Relaxed structures: Sr2Pd4Sn3As

One point defect at a time was put into Sr2Pd4Sn3As: Sn-on-Pd antisite (site 1 of 3); Sn-on-Pd antisite (site 2 of 3); Sr interstitial. The perfect cell has 30 atoms. Its lattice was held, and the atoms relaxed.

Sr2Pd4Sn3As (P-4m2), relaxed in r2SCAN:
{"group": "P-4m2", "cell": {"a": 4.634, "c": 10.561}, "sites": [["As", "1d", 0, 0, 0.5], ["Pd", "1a", 0, 0, 0], ["Pd", "1b", 0.5, 0.5, 0], ["Pd", "2g", 0, 0.5, 0.3773], ["Sn", "1c", 0.5, 0.5, 0.5], ["Sn", "2g", 0, 0.5, 0.1237], ["Sr", "2g", 0, 0.5, 0.7453]]}

Sr2Pd4Sn3As (P-4m2), relaxed in PBEsol:
{"group": "P-4m2", "cell": {"a": 4.584, "c": 10.518}, "sites": [["As", "1d", 0, 0, 0.5], ["Pd", "1a", 0, 0, 0], ["Pd", "1b", 0.5, 0.5, 0], ["Pd", "2g", 0, 0.5, 0.3768], ["Sn", "1c", 0.5, 0.5, 0.5], ["Sn", "2g", 0, 0.5, 0.1255], ["Sr", "2g", 0, 0.5, 0.7457]]}

A neutral Sn-on-Pd antisite (site 1 of 3) in Sr2Pd4Sn3As (P-4m2), 30-atom cell, relaxed in r2SCAN:
{"group": "C222", "cell": {"a": 6.553, "b": 19.659, "c": 10.561}, "sites": [["As", "2d", 0, 0, 0.5], ["As", "4h", 0, 0.3318, 0.5], ["Pd", "2b", 0, 0.5, 0], ["Pd", "4g", 0, 0.1634, 0], ["Pd", "4g", 0, 0.3322, 0], ["Pd", "4k", 0.25, 0.25, 0.3718], ["Pd", "8l", 0.2475, 0.0844, 0.6143], ["Sn", "2a", 0, 0, 0], ["Sn", "2c", 0, 0.5, 0.5], ["Sn", "4h", 0, 0.1704, 0.5], ["Sn", "4k", 0.25, 0.25, 0.1207], ["Sn", "8l", 0.2293, 0.4128, 0.8625], ["Sr", "4k", 0.25, 0.25, 0.7467], ["Sr", "8l", 0.2439, 0.0832, 0.2602]]}

A neutral Sn-on-Pd antisite (site 1 of 3) in Sr2Pd4Sn3As (P-4m2), 30-atom cell, relaxed in PBEsol:
{"group": "C222", "cell": {"a": 6.482, "b": 19.447, "c": 10.518}, "sites": [["As", "2d", 0, 0, 0.5], ["As", "4h", 0, 0.3322, 0.5], ["Pd", "2b", 0, 0.5, 0], ["Pd", "4g", 0, 0.1631, 0], ["Pd", "4g", 0, 0.3321, 0], ["Pd", "4k", 0.25, 0.25, 0.3716], ["Pd", "8l", 0.2466, 0.0841, 0.6147], ["Sn", "2a", 0, 0, 0], ["Sn", "2c", 0, 0.5, 0.5], ["Sn", "4h", 0, 0.1704, 0.5], ["Sn", "4k", 0.25, 0.25, 0.1223], ["Sn", "8l", 0.2286, 0.4126, 0.8611], ["Sr", "4k", 0.25, 0.25, 0.7472], ["Sr", "8l", 0.2434, 0.0832, 0.2594]]}

A neutral Sn-on-Pd antisite (site 2 of 3) in Sr2Pd4Sn3As (P-4m2), 30-atom cell, relaxed in r2SCAN:
{"group": "C222", "cell": {"a": 6.553, "b": 19.659, "c": 10.561}, "sites": [["As", "2d", 0, 0, 0.5], ["As", "4h", 0, 0.3321, 0.5], ["Pd", "2a", 0, 0, 0], ["Pd", "4g", 0, 0.167, 0], ["Pd", "4g", 0, 0.3357, 0], ["Pd", "4k", 0.25, 0.25, 0.3723], ["Pd", "8l", 0.2482, 0.0845, 0.6145], ["Sn", "2b", 0, 0.5, 0], ["Sn", "2c", 0, 0.5, 0.5], ["Sn", "4h", 0, 0.1702, 0.5], ["Sn", "4k", 0.25, 0.25, 0.1208], ["Sn", "8l", 0.2318, 0.0874, 0.8626], ["Sr", "4k", 0.25, 0.25, 0.7463], ["Sr", "8l", 0.2449, 0.4162, 0.26]]}

A neutral Sn-on-Pd antisite (site 2 of 3) in Sr2Pd4Sn3As (P-4m2), 30-atom cell, relaxed in PBEsol:
{"group": "C222", "cell": {"a": 6.482, "b": 19.447, "c": 10.518}, "sites": [["As", "2d", 0, 0, 0.5], ["As", "4h", 0, 0.3322, 0.5], ["Pd", "2a", 0, 0, 0], ["Pd", "4g", 0, 0.1676, 0], ["Pd", "4g", 0, 0.3357, 0], ["Pd", "4k", 0.25, 0.25, 0.3729], ["Pd", "8l", 0.2484, 0.0842, 0.6152], ["Sn", "2b", 0, 0.5, 0], ["Sn", "2c", 0, 0.5, 0.5], ["Sn", "4h", 0, 0.1698, 0.5], ["Sn", "4k", 0.25, 0.25, 0.1233], ["Sn", "8l", 0.2306, 0.0878, 0.8616], ["Sr", "4k", 0.25, 0.25, 0.7463], ["Sr", "8l", 0.2442, 0.4163, 0.2593]]}
